Crystal record: Al2SSe2 (C2/m)

Al2SSe2 was modelled from Al2SSe2 (Imm2; itself a constructed crystal) by relaxing it anew from a structure of space group C2/m.

Structure relaxed by r2SCAN+D3(BJ) in the program VASP. Also run on that structure: the hybrid HSE06+D3(BJ) (VASP).

Computing times, on virtual CPUs of a shared AMD EPYC server
Method | k-points | One run
r2SCAN+D3(BJ) (VASP) | 7×4×7 | 4.6 min on 1 CPU
r2SCAN+D4 (VASP) | 7×4×7 | 3.6 min on 1 CPU
rMGGAC (VASP) | 7×4×7 | 3.2 min on 2 CPUs
r2SCANh (VASP) | 4×2×4 | 2.8 min on 6 CPUs
HSE06+D3(BJ) (VASP) | 4×2×4 | 3.7 min on 6 CPUs
HSE06+BSE (VASP) | 7×4×7 | 44 min on 16 CPUs
One run is the wall time to compute the 10-atom cell from scratch, at fixed geometry with those k-points, plus any analysis of its bands, orbitals and charges, which differs between methods. The time of a method with +BSE in its name includes its semilocal bands and screening, but not the run whose gap it borrows.

The formation energy's elemental references include the S8 molecule. For the thermal conductivity, force constants were fitted to randomly displaced supercells, with k-meshes of their own, for the phonons' Boltzmann equation with three-phonon, four-phonon and isotope scattering. The crystal is perfect, ordered and at its 0 K volume, and conduction and scattering by electrons are left out. With r2SCAN or PBEsol, half of about 90 measured crystals came within a fifth and nine in ten within a factor of 2, not counting the softest and most anharmonic, for which no value is given. Heat that tunnels between modes is added, by Wigner's formula. Where no program gave Born charges under r2SCAN, PBEsol's were used, which in eleven tests changed a value by up to 4%. In about ten layered crystals, r2SCAN with dispersion was typically 40% too high along the layers, and 0.8 to 2.2 times the measured value across them. A random alloy can conduct several times less than an ordered one, and tens of times less if its masses differ widely. A learned potential lacks long-range dipole forces, and is typically 10 to 25% from DFT.

Property | Method and value
Band gap (eV) | r2SCAN+D3(BJ) gives 2.36, HSE06+D3(BJ) gives 2.83
Formation energy (eV/atom) | r2SCAN+D3(BJ) gives −1.047
Volume per atom (Å³) | r2SCAN+D3(BJ) gives 22.52
Mean lattice thermal conductivity at 300 K (W/(m K)) | r2SCAN+D3(BJ) gives 5.45

In r2SCAN+D3(BJ) the gap is indirect; the valence edge is mainly Se p and S p. Excitons were added by the Bethe-Salpeter equation (HSE06+BSE, in VASP), on r2SCAN bands moved rigidly to the gap of HSE06+D3(BJ). In tests, such excitons' binding energies lay 10 to 90% above those of published calculations. The ions are held still. In a polar crystal their screening weakens the real binding, at times severalfold if it is well under 1 eV. In HSE06+BSE, the lowest direct exciton's binding energy is 0.32 eV. The binding energy counts from the smallest direct gap, and that exciton is dark or weak.

At 0 K, r2SCAN+D3(BJ) finds no imaginary vibration at the zone centre. In r2SCAN+D3(BJ) another structure, of space group Imm2, lies 40 meV/atom lower.

data_Al2SSe2
_symmetry_space_group_name_H-M 'C2/m'
_symmetry_Int_Tables_number 12
_cell_length_a 19.613
_cell_length_b 3.659
_cell_length_c 6.276
_cell_angle_alpha 90
_cell_angle_beta 90.52
_cell_angle_gamma 90
loop_
_atom_site_label
_atom_site_fract_x
_atom_site_fract_y
_atom_site_fract_z
Al1 0.1229 0 0.5939
Al2 0.667 0 0.0162
S1 0.7807 0 0.1976
Se1 0.1136 0 0.2237
Se2 0.4346 0 0.2486